Relaxed structures: PdCoIr2Si8

In PdCoIr2Si8, one Ir atom in 4 was replaced by Fe, Cu or Pt. All runs used one cell of 24 atoms, in which the atoms and the lattice relaxed.

PdCoIr2Si8 (Cmmm), relaxed in LDA:
{"group": "Cmmm", "cell": {"a": 7.925, "b": 11.079, "c": 3.93}, "sites": [["Co", "2c", 0, 0.5, 0.5], ["Ir", "4e", 0.25, 0.25, 0], ["Pd", "2d", 0, 0, 0.5], ["Si", "4i", 0, 0.1272, 0], ["Si", "4i", 0, 0.384, 0], ["Si", "8q", 0.2338, 0.3799, 0.5]]}

Fe substituting for Ir in PdCoIr2Si8 (Cmmm), 1 in 4, relaxed in LDA:
{"group": "C2/m", "cell": {"a": 13.369, "b": 7.792, "c": 7.894, "beta": 125.09}, "sites": [["Co", "4f", 0.25, 0.25, 0.5], ["Fe", "2c", 0, 0, 0.5], ["Ir", "2a", 0, 0, 0], ["Ir", "2b", 0, 0.5, 0], ["Ir", "2d", 0, 0.5, 0.5], ["Pd", "4e", 0.25, 0.25, 0], ["Si", "4i", 0.115, 0, 0.8487], ["Si", "4i", 0.1227, 0.5, 0.8696], ["Si", "4i", 0.1281, 0, 0.3856], ["Si", "4i", 0.1349, 0.5, 0.3843], ["Si", "8j", 0.124, 0.2386, 0.6109], ["Si", "8j", 0.1318, 0.2493, 0.1509]]}

Cu substituting for Ir in PdCoIr2Si8 (Cmmm), 1 in 4, relaxed in LDA:
{"group": "C2/m", "cell": {"a": 13.635, "b": 7.78, "c": 7.865, "beta": 125.02}, "sites": [["Co", "4f", 0.25, 0.25, 0.5], ["Cu", "2c", 0, 0, 0.5], ["Ir", "2a", 0, 0, 0], ["Ir", "2b", 0, 0.5, 0], ["Ir", "2d", 0, 0.5, 0.5], ["Pd", "4e", 0.25, 0.25, 0], ["Si", "4i", 0.1201, 0, 0.8652], ["Si", "4i", 0.1216, 0.5, 0.8721], ["Si", "4i", 0.1332, 0.5, 0.3821], ["Si", "4i", 0.1344, 0, 0.383], ["Si", "8j", 0.1295, 0.2485, 0.6153], ["Si", "8j", 0.1299, 0.2509, 0.1453]]}

Pt substituting for Ir in PdCoIr2Si8 (Cmmm), 1 in 4, relaxed in LDA:
{"group": "C2/m", "cell": {"a": 13.673, "b": 7.837, "c": 7.903, "beta": 125.1}, "sites": [["Co", "4f", 0.25, 0.25, 0.5], ["Ir", "2a", 0, 0, 0], ["Ir", "2c", 0, 0, 0.5], ["Ir", "2d", 0, 0.5, 0.5], ["Pd", "4e", 0.25, 0.25, 0], ["Pt", "2b", 0, 0.5, 0], ["Si", "4i", 0.1221, 0, 0.8711], ["Si", "4i", 0.1241, 0.5, 0.8708], ["Si", "4i", 0.1334, 0, 0.3837], ["Si", "4i", 0.136, 0.5, 0.3888], ["Si", "8j", 0.1294, 0.2495, 0.6142], ["Si", "8j", 0.1316, 0.2471, 0.1476]]}
